Crystal record: Sc2Ru4GaIn (P4/mmm)

This crystal was derived from Sc2Ru4GaAl (P4/mmm) by replacing Al by In.

Method
Structure relaxed by r2SCAN in the program VASP. Also run on that structure: the hybrid HSE06 (VASP). Relaxed separately: PBEsol (VASP) and the machine-learned potential PET-MAD-S 1.6.

Computing times, on virtual CPUs of a shared Intel Xeon server
Method | k-points | One run
r2SCAN (VASP) | 9×9×6 | not given
r2SCAN (GPAW) | 9×9×6 | 2.7 min on 8 CPUs
PBEsol (VASP) | 9×9×6 | not given
MS2 (VASP) | 9×9×6 | not given
HSE06 (VASP) | 8×8×6 | not given
PET-MAD-S 1.6 | n/a | under 1 s on 1 CPU
PBEsol+DMFT (w2dynamics) | 10×10×6 | not given
One run is the wall time to compute the 8-atom cell from scratch, at fixed geometry with those k-points, plus any analysis of its bands, orbitals and charges, which differs between methods. HSE06 (VASP) takes its exact exchange from every second k-point along each axis. DMFT's k-points and times are for primitive cells, which can have fewer atoms, and one run covers its bands and all the iterations of its loop.

HSE06 tends to make a metal's bands too wide and its moments too large, so a GGA is often nearer to measurement. The density of states is a broadened average over interpolated bands, and can be 20% or more from the value at the Fermi level itself.

Structure
Tetragonal, P4/mmm (No. 123), with a = 4.461 Å, c = 6.305 Å
In 1c (1/2, 1/2, 0)
Sc 1a (0, 0, 0), 1d (1/2, 1/2, 1/2)
Ga 1b (0, 0, 1/2)
Ru 4i (0, 1/2, 0.265)

Properties
Property | Method and value
Formation energy (eV/atom) | r2SCAN gives −0.384, PBEsol gives −0.319, PET-MAD-S 1.6 gives −0.435
Volume per atom (Å³) | r2SCAN gives 15.68, PBEsol gives 15.34, PET-MAD-S 1.6 gives 15.57
Bulk modulus (GPa) | PET-MAD-S 1.6 gives 162
Density of states at E_F (states/eV per atom) | r2SCAN gives 1.09, HSE06 gives 0.70, PBEsol gives 1.16

It has no band gap in r2SCAN, and the states at the Fermi level are mainly Ru d. It has none in HSE06 either. VdW-DF2 in the program VASP disagrees on the volume per atom, giving 17.11 Å³. Dynamical mean-field theory (PBEsol+DMFT in w2dynamics; U = 4.7 eV and J = 0.62 eV on Ru d) describes the paramagnet at 600 K. Such results depend on U and J. The paramagnet is a Fermi liquid. It has a mass enhancement of 1.2 and no large unscreened d moment.

Stability
At 0 K, PET-MAD-S 1.6 finds no imaginary vibration in a supercell of 64 atoms.